Relaxed structures: BAs

In BAs, a fraction x of the B atoms was replaced by Al. Every composition used one cell of 8 atoms with 4 of these sites, and the atoms and the lattice relaxed.

BAs (F-43m), relaxed in PBE (VASP):
{"group": "F-43m", "cell": {"a": 4.817}, "sites": [["As", "4a", 0, 0, 0], ["B", "4c", 0.25, 0.25, 0.25]]}

AlB3As4 (P-43m), relaxed in PBE (VASP):
{"group": "P-43m", "cell": {"a": 5.072}, "sites": [["Al", "1b", 0.5, 0.5, 0.5], ["As", "4e", 0.2336, 0.2336, 0.2336], ["B", "3d", 0, 0, 0.5]]}

AlBAs2 (P-4m2), relaxed in PBE (VASP):
{"group": "P-4m2", "cell": {"a": 3.684, "c": 5.464}, "sites": [["Al", "1c", 0.5, 0.5, 0.5], ["As", "2g", 0, 0.5, 0.2117], ["B", "1a", 0, 0, 0]]}

AlBAs2 (P-4m2), relaxed in PBE+D3 (CP2K):
{"group": "P-4m2", "cell": {"a": 3.668, "c": 5.433}, "sites": [["Al", "1c", 0.5, 0.5, 0.5], ["As", "2g", 0, 0.5, 0.2124], ["B", "1a", 0, 0, 0]]}

Al3BAs4 (P-43m), relaxed in PBE (VASP):
{"group": "P-43m", "cell": {"a": 5.514}, "sites": [["Al", "3c", 0, 0.5, 0.5], ["As", "4e", 0.2278, 0.2278, 0.7722], ["B", "1a", 0, 0, 0]]}

Al3BAs4 (P-43m), relaxed in r2SCAN (GPAW):
{"group": "P-43m", "cell": {"a": 5.472}, "sites": [["Al", "3c", 0, 0.5, 0.5], ["As", "4e", 0.2285, 0.2285, 0.7715], ["B", "1a", 0, 0, 0]]}

AlAs (F-43m), relaxed in PBE (VASP):
{"group": "F-43m", "cell": {"a": 5.733}, "sites": [["Al", "4c", 0.25, 0.25, 0.25], ["As", "4a", 0, 0, 0]]}
